Mo2GeSn (R-3m)

This crystal was derived from Si2GeSn (R-3m; itself made from Si by substitution) by replacing Si by Pb, then replacing Pb by Mo.

How was it computed?
Our DFT code relaxed the cell in PBEsol, with our DFT code's soft PAW datasets, plane waves to 420 eV, Gaussian smearing of 0.1 eV. A copy was also relaxed with the hybrid HSE06 (our DFT code).

Computing times, on virtual CPUs of a shared AMD EPYC server
Method | k-points | One run
PBEsol (our DFT code) | 9×9×9 | 76 s on 1 CPU
r2SCAN (our DFT code) | 9×9×9 | 67 s on 1 CPU
TM (VASP) | 9×9×9 | not given
HISS (our DFT code) | 7×7×7 | 66 s on 8 CPUs
HSE06 (our DFT code) | 7×7×7 | 52 s on 8 CPUs
One run is the wall time to compute the 8-atom cell from scratch, at fixed geometry with those k-points, plus any analysis of its bands, orbitals and charges, which differs between methods.

An atom moved by 1.1 Å as the cell relaxed, so its bonds may not be those that it was built with. The cell's proportions changed by 27% as it relaxed. A machine-learned potential finds that this structure, once disturbed, distorts and gains at least 492 meV per atom. HSE06 tends to make a metal's bands too wide and its moments too large, so a GGA is often nearer to measurement. The density of states is a broadened average over interpolated bands, and can be 20% or more from the value at the Fermi level itself.

What does the calculation predict?
Method | Formation energy (eV/atom) | Volume per atom (Å³) | Density of states at E_F (states/eV per atom) | Highest phonon at Γ (cm⁻¹)
PBEsol | 0.774 | 21.49 | 0.84 | 345
HSE06 | 0.858 | 21.73 | 0.64 | 352

It has no band gap in PBEsol, and the states at the Fermi level are mainly Mo d. It has none in HISS or HSE06 either. Local-orbital vdW-DF-C09 in the program SIESTA has no result, as its relaxation didn't settle in 14 steps.

What is known of its stability?
At 0 K, PBEsol finds it unstable, with imaginary vibration at the zone centre (down to 40i cm⁻¹). In PBEsol it is unstable against its elements.

Where are the atoms?
The crystal is trigonal (R-3m). Its primitive cell in JSON:
{"lattice_angstrom": [[2.1206, 3.6729, 0.0], [-2.1206, 3.6729, 0.0], [0.0, -2.4486, 11.0344]], "species": ["Mo", "Mo", "Mo", "Mo", "Ge", "Ge", "Sn", "Sn"], "fractional": [[0.3219, 0.3219, 0.9656], [0.6781, 0.6781, 0.0344], [0.469, 0.469, 0.407], [0.531, 0.531, 0.593], [0.9596, 0.9596, 0.8789], [0.0404, 0.0404, 0.1211], [0.7647, 0.7647, 0.2941], [0.2353, 0.2353, 0.7059]]}